Relaxed structures: Y8GaSe4S3

In Y8GaSe4S3, one Se atom in 8 (site 2 of 2) was replaced by Cl, Br or I. All runs used one cell of 32 atoms, in which the atoms and the lattice relaxed.

Cl substituting for Se (site 2 of 2) in Y8GaSe4S3 (R-3m), 1 in 8, relaxed in r2SCAN:
{"group": "C2/m", "cell": {"a": 13.865, "b": 8.009, "c": 14.125, "beta": 109.17}, "sites": [["Cl", "2d", 0, 0.5, 0.5], ["Ga", "4i", 0.249, 0.5, 0.7488], ["S", "4i", 0.2495, 0.5, 0.2469], ["S", "8j", 0.0004, 0.2511, 0.2513], ["Se", "2a", 0, 0, 0], ["Se", "2b", 0, 0.5, 0], ["Se", "2c", 0, 0, 0.5], ["Se", "4e", 0.25, 0.25, 0], ["Se", "4f", 0.25, 0.25, 0.5], ["Y", "4i", 0.1213, 0, 0.8626], ["Y", "4i", 0.1223, 0.5, 0.8653], ["Y", "4i", 0.1228, 0, 0.3664], ["Y", "4i", 0.1269, 0.5, 0.3605], ["Y", "8j", 0.1284, 0.2497, 0.1343], ["Y", "8j", 0.132, 0.2436, 0.6369]]}

Cl substituting for Se (site 2 of 2) in Y8GaSe4S3 (R-3m), 1 in 8, relaxed in PBEsol:
{"group": "C2/m", "cell": {"a": 13.67, "b": 7.905, "c": 13.932, "beta": 109.18}, "sites": [["Cl", "2d", 0, 0.5, 0.5], ["Ga", "4i", 0.2491, 0.5, 0.7488], ["S", "4i", 0.2498, 0.5, 0.2479], ["S", "8j", 0.0003, 0.2508, 0.2512], ["Se", "2a", 0, 0, 0], ["Se", "2b", 0, 0.5, 0], ["Se", "2c", 0, 0, 0.5], ["Se", "4e", 0.25, 0.25, 0], ["Se", "4f", 0.25, 0.25, 0.5], ["Y", "4i", 0.1211, 0, 0.863], ["Y", "4i", 0.1211, 0.5, 0.8663], ["Y", "4i", 0.1216, 0, 0.3676], ["Y", "4i", 0.1257, 0.5, 0.3615], ["Y", "8j", 0.1272, 0.2517, 0.1333], ["Y", "8j", 0.13, 0.2432, 0.635]]}

Cl substituting for Se (site 2 of 2) in Y8GaSe4S3 (R-3m), 1 in 8, relaxed in HSE06:
{"group": "C2/m", "cell": {"a": 13.823, "b": 7.983, "c": 14.099, "beta": 109.15}, "sites": [["Cl", "2a", 0, 0, 0], ["Ga", "4i", 0.249, 0, 0.2488], ["S", "4i", 0.2493, 0, 0.7462], ["S", "8j", 0.0004, 0.2488, 0.7513], ["Se", "2b", 0, 0.5, 0], ["Se", "2c", 0, 0, 0.5], ["Se", "2d", 0, 0.5, 0.5], ["Se", "4e", 0.25, 0.25, 0], ["Se", "4f", 0.25, 0.25, 0.5], ["Y", "4i", 0.1214, 0.5, 0.3623], ["Y", "4i", 0.122, 0, 0.3653], ["Y", "4i", 0.1224, 0.5, 0.8665], ["Y", "4i", 0.1274, 0, 0.86], ["Y", "8j", 0.1282, 0.2496, 0.6342], ["Y", "8j", 0.1322, 0.2577, 0.1371]]}

Br substituting for Se (site 2 of 2) in Y8GaSe4S3 (R-3m), 1 in 8, relaxed in r2SCAN:
{"group": "C2/m", "cell": {"a": 13.895, "b": 8.019, "c": 14.167, "beta": 109.1}, "sites": [["Br", "2d", 0, 0.5, 0.5], ["Ga", "4i", 0.2493, 0.5, 0.7492], ["S", "4i", 0.2483, 0.5, 0.2437], ["S", "8j", 0.0001, 0.2513, 0.2507], ["Se", "2a", 0, 0, 0], ["Se", "2b", 0, 0.5, 0], ["Se", "2c", 0, 0, 0.5], ["Se", "4e", 0.25, 0.25, 0], ["Se", "4f", 0.25, 0.25, 0.5], ["Y", "4i", 0.1215, 0, 0.8633], ["Y", "4i", 0.1226, 0, 0.366], ["Y", "4i", 0.1229, 0.5, 0.8657], ["Y", "4i", 0.1283, 0.5, 0.3585], ["Y", "8j", 0.1281, 0.2492, 0.1336], ["Y", "8j", 0.1341, 0.2399, 0.6392]]}

Br substituting for Se (site 2 of 2) in Y8GaSe4S3 (R-3m), 1 in 8, relaxed in PBEsol:
{"group": "C2/m", "cell": {"a": 13.699, "b": 7.914, "c": 13.976, "beta": 109.1}, "sites": [["Br", "2d", 0, 0.5, 0.5], ["Ga", "4i", 0.2495, 0.5, 0.7492], ["S", "4i", 0.2485, 0.5, 0.2444], ["S", "8j", 0.0001, 0.251, 0.2506], ["Se", "2a", 0, 0, 0], ["Se", "2b", 0, 0.5, 0], ["Se", "2c", 0, 0, 0.5], ["Se", "4e", 0.25, 0.25, 0], ["Se", "4f", 0.25, 0.25, 0.5], ["Y", "4i", 0.1212, 0, 0.8637], ["Y", "4i", 0.1214, 0, 0.3671], ["Y", "4i", 0.1216, 0.5, 0.8667], ["Y", "4i", 0.1272, 0.5, 0.3593], ["Y", "8j", 0.1268, 0.2511, 0.1326], ["Y", "8j", 0.1322, 0.2392, 0.6376]]}

Br substituting for Se (site 2 of 2) in Y8GaSe4S3 (R-3m), 1 in 8, relaxed in HSE06:
{"group": "C2/m", "cell": {"a": 13.851, "b": 7.993, "c": 14.138, "beta": 109.08}, "sites": [["Br", "2a", 0, 0, 0], ["Ga", "4i", 0.2494, 0, 0.2492], ["S", "4i", 0.2482, 0, 0.7433], ["S", "8j", 0.0001, 0.2486, 0.7507], ["Se", "2b", 0, 0.5, 0], ["Se", "2c", 0, 0, 0.5], ["Se", "2d", 0, 0.5, 0.5], ["Se", "4e", 0.25, 0.25, 0], ["Se", "4f", 0.25, 0.25, 0.5], ["Y", "4i", 0.1216, 0.5, 0.363], ["Y", "4i", 0.1222, 0.5, 0.8661], ["Y", "4i", 0.1226, 0, 0.3657], ["Y", "4i", 0.1286, 0, 0.8582], ["Y", "8j", 0.128, 0.2501, 0.6336], ["Y", "8j", 0.1341, 0.2612, 0.1393]]}

I substituting for Se (site 2 of 2) in Y8GaSe4S3 (R-3m), 1 in 8, relaxed in r2SCAN:
{"group": "C2/m", "cell": {"a": 13.945, "b": 8.04, "c": 14.229, "beta": 109.02}, "sites": [["Ga", "4i", 0.2498, 0, 0.2499], ["I", "2a", 0, 0, 0], ["S", "4i", 0.2465, 0, 0.7391], ["S", "8j", 0.0003, 0.2486, 0.2505], ["Se", "2b", 0, 0.5, 0], ["Se", "2c", 0, 0, 0.5], ["Se", "2d", 0, 0.5, 0.5], ["Se", "4e", 0.25, 0.25, 0], ["Se", "4f", 0.25, 0.25, 0.5], ["Y", "4i", 0.1218, 0.5, 0.3643], ["Y", "4i", 0.1223, 0.5, 0.8654], ["Y", "4i", 0.1236, 0, 0.3663], ["Y", "4i", 0.1302, 0, 0.8555], ["Y", "8j", 0.1277, 0.2517, 0.6327], ["Y", "8j", 0.1368, 0.2654, 0.1425]]}

I substituting for Se (site 2 of 2) in Y8GaSe4S3 (R-3m), 1 in 8, relaxed in PBEsol:
{"group": "C2/m", "cell": {"a": 13.745, "b": 7.935, "c": 14.038, "beta": 109.04}, "sites": [["Ga", "4i", 0.2499, 0, 0.2498], ["I", "2a", 0, 0, 0], ["S", "4i", 0.2467, 0, 0.7393], ["S", "8j", 0.0002, 0.249, 0.2504], ["Se", "2b", 0, 0.5, 0], ["Se", "2c", 0, 0, 0.5], ["Se", "2d", 0, 0.5, 0.5], ["Se", "4e", 0.25, 0.25, 0], ["Se", "4f", 0.25, 0.25, 0.5], ["Y", "4i", 0.1212, 0.5, 0.8666], ["Y", "4i", 0.1212, 0.5, 0.3649], ["Y", "4i", 0.1222, 0, 0.3673], ["Y", "4i", 0.1293, 0, 0.8561], ["Y", "8j", 0.1262, 0.2498, 0.6314], ["Y", "8j", 0.1352, 0.2663, 0.1411]]}

I substituting for Se (site 2 of 2) in Y8GaSe4S3 (R-3m), 1 in 8, relaxed in HSE06:
{"group": "C2/m", "cell": {"a": 13.897, "b": 8.014, "c": 14.197, "beta": 109.01}, "sites": [["Ga", "4i", 0.2498, 0, 0.2497], ["I", "2a", 0, 0, 0], ["S", "4i", 0.2465, 0, 0.7389], ["S", "8j", 0.0002, 0.2485, 0.2504], ["Se", "2b", 0, 0.5, 0], ["Se", "2c", 0, 0, 0.5], ["Se", "2d", 0, 0.5, 0.5], ["Se", "4e", 0.25, 0.25, 0], ["Se", "4f", 0.25, 0.25, 0.5], ["Y", "4i", 0.1218, 0.5, 0.364], ["Y", "4i", 0.122, 0.5, 0.8656], ["Y", "4i", 0.1232, 0, 0.3662], ["Y", "4i", 0.1304, 0, 0.8554], ["Y", "8j", 0.1276, 0.251, 0.6327], ["Y", "8j", 0.1367, 0.2663, 0.1423]]}
